BaPdH2 (R-3m)

The starting structure is a calculated one from the Alexandria database (agm001945890).

Method
VASP relaxed the cell in r2SCAN, with PBE PAW potentials (H, Pd, Ba_sv_GW), a 520 eV cutoff, Gaussian smearing of 0.02 eV. That geometry also served for the hybrid HSE06 (Quantum ESPRESSO).

Computing times, on virtual CPUs of a shared Intel Xeon server
Method | k-points | One run
r2SCAN (VASP) | 7×7×7 | not given
rSCAN (Quantum ESPRESSO) | 7×7×7 | 3.8 min on 1 CPU
M06-2X (VASP) | 4×4×4 | not given
HSE06 (Quantum ESPRESSO) | 4×4×4 | 4.1 min on 4 CPUs
RPA@r2SCAN (VASP) | n/a | not given
One run is the wall time to compute the 4-atom cell from scratch, at fixed geometry with those k-points, plus any analysis of its bands, orbitals and charges, which differs between methods. The RPA's time for a cell covers about twenty starts of its program, on the primitive cell and several k-meshes, which count as one run.

A mobility here is the drift mobility that phonons alone allow, with no impurities, defects or alloy disorder; a Hall mobility can be 0.6 to 2 times that. It is from the Boltzmann equation at the r2SCAN geometry, with bands fitted to a separate HSE06 run and spin–orbit coupling added. The phonons and couplings are PBEsol's, as the program for them takes no meta-GGA. The phonons are adjusted to match the speeds of sound and zone-centre vibrations of r2SCAN (VASP), and PBEsol's permittivity is lowered by a rule tuned to measured ones. In tests with r2SCAN the mobility was 0.7 to 1.2 times the highest measured one for the purest crystals (Si, Ge, GaAs and InP). Across 33 crystals this ratio was typically 1.3, as it was with PBEsol, and between 0.8 and 5 in four cases out of five. A change of under about 10% can be numerical.

Properties
Method | Band gap (eV) | Formation energy (eV/atom) | Volume per atom (Å³) | Electron mobility at 300 K (mean over directions), in cm²/(V s)
r2SCAN | 1.17 | −0.556 | 19.99 | 59
HSE06 | 1.58 | n/a | n/a | n/a

In r2SCAN the gap is direct; the valence edge is mainly Pd d and Pd s; the conduction edge is mainly Pd p and Ba d. M06-2X typically makes a semiconductor's gap 2.3 eV too wide. The hybrid M06-2X in the program VASP disagrees on the band gap, giving 3.44 eV.

Stability
At 0 K, r2SCAN finds no imaginary vibration at the zone centre. The RPA's numerical error is about 5 meV per atom in a crystal with a clear gap and 15 in one without, or at times three times that, so it doesn't resolve smaller differences. In RPA@r2SCAN (VASP), at the r2SCAN geometry, this crystal's formation energy from the elements is −0.510 eV/atom.

Structure
data_BaPdH2
_symmetry_space_group_name_H-M 'R-3m'
_symmetry_Int_Tables_number 166
_cell_length_a 4.631
_cell_length_b 4.631
_cell_length_c 12.918
_cell_angle_alpha 90
_cell_angle_beta 90
_cell_angle_gamma 120
loop_
_atom_site_label
_atom_site_fract_x
_atom_site_fract_y
_atom_site_fract_z
H1 0 0 0.3719
Pd1 0 0 0.5
Ba1 0 0 0